Relaxed structures: Li2Mg2BiAs

The amount of Sn in Li2Mg2BiAs was varied, by putting it in place of one Bi atom in cells of 48 and 24 atoms. In each cell the atoms and the lattice relaxed.

Li2Mg2BiAs (P-4m2), relaxed in LDA (GPAW):
{"group": "P-4m2", "cell": {"a": 4.496, "c": 6.415}, "sites": [["As", "1a", 0, 0, 0], ["Bi", "1c", 0.5, 0.5, 0.5], ["Li", "2g", 0, 0.5, 0.2405], ["Mg", "2g", 0, 0.5, 0.7705]]}

Sn substituting for Bi in Li2Mg2BiAs (P-4m2), 12.5% Sn, relaxed in r2SCAN (VASP):
{"group": "I-42m", "cell": {"a": 12.824, "c": 13.071}, "sites": [["As", "16j", 0.0001, 0.2503, 0.2494], ["Bi", "2a", 0, 0, 0], ["Bi", "4c", 0, 0.5, 0], ["Bi", "8i", 0.2492, 0.2492, 0.4995], ["Li", "8i", 0.1226, 0.1226, 0.3705], ["Li", "8i", 0.1256, 0.1256, 0.8679], ["Li", "16j", 0.1248, 0.3729, 0.6292], ["Mg", "8i", 0.1213, 0.1213, 0.6337], ["Mg", "8i", 0.1256, 0.1256, 0.1361], ["Mg", "16j", 0.1245, 0.3753, 0.3647], ["Sn", "2b", 0, 0, 0.5]]}

Sn substituting for Bi in Li2Mg2BiAs (P-4m2), 12.5% Sn, relaxed in PBEsol (VASP):
{"group": "I-42m", "cell": {"a": 12.797, "c": 13.066}, "sites": [["As", "16j", 0.0001, 0.2503, 0.7504], ["Bi", "2a", 0, 0, 0], ["Bi", "4c", 0, 0.5, 0], ["Bi", "8i", 0.2494, 0.2494, 0.5001], ["Li", "8i", 0.1225, 0.1225, 0.3706], ["Li", "8i", 0.1255, 0.1255, 0.8677], ["Li", "16j", 0.1248, 0.3745, 0.6302], ["Mg", "8i", 0.1213, 0.1213, 0.6336], ["Mg", "8i", 0.1255, 0.1255, 0.1365], ["Mg", "16j", 0.1247, 0.3749, 0.3648], ["Sn", "2b", 0, 0, 0.5]]}

Sn substituting for Bi in Li2Mg2BiAs (P-4m2), 12.5% Sn, relaxed in LDA (GPAW):
{"group": "I-42m", "cell": {"a": 12.652, "c": 12.914}, "sites": [["As", "16j", 0.0001, 0.2503, 0.7504], ["Bi", "2a", 0, 0, 0], ["Bi", "4c", 0, 0.5, 0], ["Bi", "8i", 0.2493, 0.2493, 0.5], ["Li", "8i", 0.1224, 0.1224, 0.3704], ["Li", "8i", 0.1254, 0.1254, 0.8678], ["Li", "16j", 0.1246, 0.3741, 0.63], ["Mg", "8i", 0.1212, 0.1212, 0.6334], ["Mg", "8i", 0.1256, 0.1256, 0.1363], ["Mg", "16j", 0.1247, 0.3749, 0.3647], ["Sn", "2b", 0, 0, 0.5]]}

Sn substituting for Bi in Li2Mg2BiAs (P-4m2), 25% Sn, relaxed in r2SCAN (VASP):
{"group": "I-4m2", "cell": {"a": 9.012, "c": 13.19}, "sites": [["As", "8g", 0.2496, 0.2496, 0.5], ["Bi", "2d", 0, 0.5, 0.75], ["Bi", "4e", 0, 0, 0.249], ["Li", "8i", 0, 0.2498, 0.8816], ["Li", "8i", 0, 0.2536, 0.3821], ["Mg", "8i", 0, 0.2496, 0.6151], ["Mg", "8i", 0, 0.2564, 0.1145], ["Sn", "2c", 0, 0.5, 0.25]]}

Sn substituting for Bi in Li2Mg2BiAs (P-4m2), 25% Sn, relaxed in PBEsol (VASP):
{"group": "I-4m2", "cell": {"a": 8.993, "c": 13.187}, "sites": [["As", "8g", 0.2497, 0.2497, 0.5], ["Bi", "2d", 0, 0.5, 0.75], ["Bi", "4e", 0, 0, 0.249], ["Li", "8i", 0, 0.2494, 0.8813], ["Li", "8i", 0, 0.2536, 0.3822], ["Mg", "8i", 0, 0.2497, 0.6148], ["Mg", "8i", 0, 0.2567, 0.1145], ["Sn", "2c", 0, 0.5, 0.25]]}

Sn substituting for Bi in Li2Mg2BiAs (P-4m2), 25% Sn, relaxed in LDA (GPAW):
{"group": "I-4m2", "cell": {"a": 8.89, "c": 13.034}, "sites": [["As", "8g", 0.2497, 0.2497, 0.5], ["Bi", "2d", 0, 0.5, 0.75], ["Bi", "4e", 0, 0, 0.2489], ["Li", "8i", 0, 0.2495, 0.8814], ["Li", "8i", 0, 0.2538, 0.3821], ["Mg", "8i", 0, 0.2496, 0.6148], ["Mg", "8i", 0, 0.2568, 0.1147], ["Sn", "2c", 0, 0.5, 0.25]]}

Sn substituting for Bi in Li2Mg2BiAs (P-4m2), 25% Sn, relaxed in HSE06 (VASP):
{"group": "I-4m2", "cell": {"a": 9.003, "c": 13.224}, "sites": [["As", "8g", 0.2496, 0.2496, 0.5], ["Bi", "2d", 0, 0.5, 0.75], ["Bi", "4e", 0, 0, 0.2491], ["Li", "8i", 0, 0.2496, 0.8812], ["Li", "8i", 0, 0.2537, 0.3827], ["Mg", "8i", 0, 0.2497, 0.6148], ["Mg", "8i", 0, 0.2564, 0.1141], ["Sn", "2c", 0, 0.5, 0.25]]}
